Relaxed structures: CdZnS2

One point defect at a time was put into CdZnS2: Cd vacancy; S interstitial; O interstitial. The perfect cell has 32 atoms. Its lattice was held, and the atoms relaxed.

CdZnS2 (P-4m2), relaxed in r2SCAN:
{"group": "P-4m2", "cell": {"a": 3.957, "c": 11.407}, "sites": [["Cd", "2g", 0, 0.5, 0.6375], ["S", "1a", 0, 0, 0], ["S", "1d", 0, 0, 0.5], ["S", "2f", 0.5, 0.5, 0.2245], ["Zn", "2g", 0, 0.5, 0.1125]]}

CdZnS2 (P-4m2), relaxed in r2SCAN+D4:
{"group": "P-4m2", "cell": {"a": 3.94, "c": 11.371}, "sites": [["Cd", "2g", 0, 0.5, 0.6376], ["S", "1a", 0, 0, 0], ["S", "1d", 0, 0, 0.5], ["S", "2f", 0.5, 0.5, 0.2244], ["Zn", "2g", 0, 0.5, 0.1125]]}

A neutral Cd vacancy in CdZnS2 (P-4m2), 32-atom cell, spin-polarized, relaxed in r2SCAN:
{"group": "Imm2", "cell": {"a": 7.913, "b": 7.913, "c": 22.814}, "sites": [["Cd", "2a", 0, 0, 0.1839], ["Cd", "2a", 0, 0, 0.6793], ["Cd", "2b", 0, 0.5, 0.6816], ["Cd", "8e", 0.2414, 0.2508, 0.3165], ["S", "4c", 0.2404, 0.5, 0.1144], ["S", "4c", 0.2486, 0, 0.1122], ["S", "4c", 0.2491, 0, 0.387], ["S", "4c", 0.2495, 0.5, 0.3878], ["S", "4d", 0, 0.2486, 0.7503], ["S", "4d", 0, 0.2492, 0.5009], ["S", "4d", 0, 0.2503, 0.9999], ["S", "4d", 0, 0.2634, 0.2466], ["Zn", "2a", 0, 0, 0.444], ["Zn", "2a", 0, 0, 0.9437], ["Zn", "2b", 0, 0.5, 0.4445], ["Zn", "2b", 0, 0.5, 0.9432], ["Zn", "8e", 0.2481, 0.2564, 0.0585]]}

A neutral Cd vacancy in CdZnS2 (P-4m2), 32-atom cell, spin-polarized, relaxed in PBEsol:
{"group": "Imm2", "cell": {"a": 7.858, "b": 7.858, "c": 22.609}, "sites": [["Cd", "2a", 0, 0, 0.1847], ["Cd", "2a", 0, 0, 0.6786], ["Cd", "2b", 0, 0.5, 0.6818], ["Cd", "8e", 0.2404, 0.251, 0.316], ["S", "4c", 0.2365, 0.5, 0.1159], ["S", "4c", 0.2482, 0, 0.1127], ["S", "4c", 0.2488, 0, 0.3864], ["S", "4c", 0.2494, 0.5, 0.3874], ["S", "4d", 0, 0.248, 0.7502], ["S", "4d", 0, 0.249, 0.5013], ["S", "4d", 0, 0.2505, 0.9999], ["S", "4d", 0, 0.2669, 0.2456], ["Zn", "2a", 0, 0, 0.4439], ["Zn", "2a", 0, 0, 0.9435], ["Zn", "2b", 0, 0.5, 0.4445], ["Zn", "2b", 0, 0.5, 0.9428], ["Zn", "8e", 0.2482, 0.2575, 0.059]]}

A neutral Cd vacancy in CdZnS2 (P-4m2), 32-atom cell, spin-polarized, relaxed in r2SCAN+D4:
{"group": "Imm2", "cell": {"a": 7.881, "b": 7.881, "c": 22.742}, "sites": [["Cd", "2a", 0, 0, 0.1843], ["Cd", "2a", 0, 0, 0.6788], ["Cd", "2b", 0, 0.5, 0.6815], ["Cd", "8e", 0.2404, 0.2513, 0.3162], ["S", "4c", 0.2373, 0.5, 0.1154], ["S", "4c", 0.2482, 0, 0.1122], ["S", "4c", 0.2486, 0, 0.3867], ["S", "4c", 0.2492, 0.5, 0.3879], ["S", "4d", 0, 0.2484, 0.7503], ["S", "4d", 0, 0.2488, 0.5013], ["S", "4d", 0, 0.2506, 0.9998], ["S", "4d", 0, 0.2665, 0.2457], ["Zn", "2a", 0, 0, 0.4441], ["Zn", "2a", 0, 0, 0.9437], ["Zn", "2b", 0, 0.5, 0.4449], ["Zn", "2b", 0, 0.5, 0.9428], ["Zn", "8e", 0.2477, 0.2573, 0.0588]]}

A neutral S interstitial in CdZnS2 (P-4m2), 32-atom cell, relaxed in r2SCAN:
{"group": "C2", "cell": {"a": 11.191, "b": 11.191, "c": 12.706, "beta": 116.13}, "sites": [["Cd", "4c", 0.0595, 0.6002, 0.8321], ["Cd", "4c", 0.0636, 0.128, 0.8647], ["Cd", "4c", 0.1906, 0.3751, 0.1324], ["Cd", "4c", 0.2068, 0.8871, 0.1577], ["S", "2a", 0, 0.2469, 0], ["S", "2b", 0, 0.4953, 0.5], ["S", "2b", 0, 0.9929, 0.5], ["S", "4c", 0.0781, 0.7008, 0.0827], ["S", "4c", 0.1051, 0.2453, 0.7158], ["S", "4c", 0.1211, 0.7485, 0.7205], ["S", "4c", 0.1321, 0.0064, 0.281], ["S", "4c", 0.1443, 0.4782, 0.2869], ["S", "4c", 0.2415, 0.7418, 0.4854], ["S", "4c", 0.2473, 0.9943, 0.0051], ["Zn", "4c", 0.0634, 0.8706, 0.3839], ["Zn", "4c", 0.078, 0.3608, 0.4013], ["Zn", "4c", 0.1818, 0.113, 0.6158], ["Zn", "4c", 0.1819, 0.6233, 0.6047]]}

A neutral S interstitial in CdZnS2 (P-4m2), 32-atom cell, relaxed in PBEsol:
{"group": "C2", "cell": {"a": 11.112, "b": 11.112, "c": 12.596, "beta": 116.17}, "sites": [["Cd", "4c", 0.0493, 0.6095, 0.8446], ["Cd", "4c", 0.0586, 0.1213, 0.8688], ["Cd", "4c", 0.199, 0.3687, 0.1349], ["Cd", "4c", 0.2277, 0.8954, 0.1692], ["S", "2a", 0, 0.2504, 0], ["S", "2b", 0, 0.0037, 0.5], ["S", "2b", 0, 0.5016, 0.5], ["S", "4c", 0.0024, 0.7986, 0.083], ["S", "4c", 0.0989, 0.2473, 0.7209], ["S", "4c", 0.1103, 0.7512, 0.7173], ["S", "4c", 0.1424, 0.0192, 0.2863], ["S", "4c", 0.1487, 0.4904, 0.2799], ["S", "4c", 0.2433, 0.5008, 0.9944], ["S", "4c", 0.2438, 0.7554, 0.4853], ["Zn", "4c", 0.0656, 0.8841, 0.3832], ["Zn", "4c", 0.0769, 0.3739, 0.3947], ["Zn", "4c", 0.1762, 0.6367, 0.5991], ["Zn", "4c", 0.1799, 0.1261, 0.6163]]}

A neutral S interstitial in CdZnS2 (P-4m2), 32-atom cell, relaxed in r2SCAN+D4:
{"group": "C2", "cell": {"a": 11.145, "b": 11.145, "c": 12.663, "beta": 116.11}, "sites": [["Cd", "4c", 0.0602, 0.5992, 0.8322], ["Cd", "4c", 0.0641, 0.129, 0.8649], ["Cd", "4c", 0.1909, 0.3757, 0.1323], ["Cd", "4c", 0.2051, 0.887, 0.1577], ["S", "2a", 0, 0.2475, 0], ["S", "2b", 0, 0.4956, 0.5], ["S", "2b", 0, 0.993, 0.5], ["S", "4c", 0.0788, 0.6992, 0.0827], ["S", "4c", 0.1056, 0.2459, 0.7157], ["S", "4c", 0.1212, 0.7485, 0.7208], ["S", "4c", 0.1315, 0.0073, 0.2812], ["S", "4c", 0.1443, 0.4778, 0.2871], ["S", "4c", 0.2411, 0.7418, 0.485], ["S", "4c", 0.2461, 0.9938, 0.005], ["Zn", "4c", 0.0632, 0.8708, 0.3837], ["Zn", "4c", 0.0781, 0.3606, 0.4018], ["Zn", "4c", 0.1818, 0.6236, 0.6047], ["Zn", "4c", 0.182, 0.1128, 0.6161]]}

A neutral O interstitial in CdZnS2 (P-4m2), 32-atom cell, relaxed in r2SCAN:
33
Lattice="0 7.9131 0 -7.9131 0 0 3.9566 3.9566 11.4072" pbc="T T T"
S -0.009 3.883 0.008
S -3.974 7.834 0.01
S -0.008 7.839 0.039
Zn -3.984 5.811 1.238
Zn -3.953 1.911 1.296
Zn 0.004 1.906 1.31
Zn 0.006 5.845 1.306
S -5.925 5.627 2.524
S -2.016 5.812 2.504
S -5.924 1.823 2.563
S -1.975 1.909 2.587
Cd -5.719 7.624 3.96
Cd -1.953 7.765 4.068
Cd -2.057 3.88 4.162
Cd -6.155 3.647 4.281
S 0.159 7.864 5.458
O 0.402 9.45 5.6
S -4.057 3.845 5.695
S -0.144 4.461 5.715
S -3.893 7.816 5.69
Cd -3.959 5.827 7.235
Cd -4.029 9.795 7.258
Cd -0.067 2.597 7.432
Cd 0.013 6.31 7.46
S -2.029 9.85 8.84
S -2.02 5.891 8.869
S 2.024 5.877 8.882
S 1.936 9.852 8.861
Zn -2.004 7.862 10.136
Zn 1.988 7.861 10.135
Zn -2.007 3.901 10.155
Zn 1.983 3.887 10.17
S -0.003 7.805 11.366

A neutral O interstitial in CdZnS2 (P-4m2), 32-atom cell, relaxed in PBEsol:
33
Lattice="0 7.8577 0 -7.8577 0 0 3.9288 3.9288 11.3046" pbc="T T T"
S -0.008 3.857 0.011
S -3.945 7.784 0.01
S -0.007 7.791 0.042
Zn -3.95 5.774 1.221
Zn -3.925 1.897 1.296
Zn 0.003 1.897 1.31
Zn 0.004 5.81 1.293
S -5.879 5.592 2.496
S -2.001 5.754 2.483
S -5.884 1.813 2.557
S -1.963 1.883 2.576
Cd -5.697 7.568 3.931
Cd -1.964 7.688 4.031
Cd -2.016 3.838 4.132
Cd -6.072 3.654 4.232
S 0.133 7.784 5.401
O 0.34 9.376 5.54
S -4.005 3.827 5.645
S -3.884 7.773 5.64
S -0.114 4.416 5.657
Cd -3.929 5.798 7.165
Cd -3.996 9.738 7.192
Cd -0.068 2.576 7.374
Cd 0.016 6.247 7.391
S 2.016 5.84 8.796
S -2.007 5.852 8.782
S -2.018 9.786 8.763
S 1.925 9.788 8.776
Zn -1.988 7.81 10.041
Zn 1.975 7.81 10.039
Zn -1.992 3.88 10.061
Zn 1.971 3.867 10.074
S -0.002 7.747 11.264

A neutral O interstitial in CdZnS2 (P-4m2), 32-atom cell, relaxed in r2SCAN+D4:
33
Lattice="0 7.8805 0 -7.8805 0 0 3.9403 3.9403 11.3708" pbc="T T T"
S -0.009 3.866 0.007
S -3.96 7.796 0.011
S -0.009 7.8 0.037
Zn -3.973 5.783 1.238
Zn -3.933 1.899 1.291
Zn 0.007 1.894 1.301
Zn 0.007 5.818 1.306
S -5.897 1.8 2.55
S -5.903 5.58 2.523
S -2.009 5.792 2.496
S -1.963 1.903 2.579
Cd -5.68 7.573 3.943
Cd -2.062 3.867 4.148
Cd -1.926 7.736 4.059
Cd -6.16 3.597 4.283
S 0.18 7.865 5.445
O 0.43 9.452 5.575
S -4.055 3.821 5.674
S -0.16 4.485 5.695
S -3.864 7.777 5.671
Cd -3.941 5.793 7.21
Cd -4.019 9.746 7.234
Cd -0.076 2.627 7.406
Cd 0.015 6.325 7.448
S -2.011 5.863 8.841
S -2.02 9.805 8.805
S 1.915 9.804 8.825
S 2.017 5.845 8.854
Zn -1.999 3.879 10.121
Zn 1.973 3.86 10.136
Zn -1.996 7.828 10.103
Zn 1.98 7.825 10.102
S -0.003 7.769 11.33
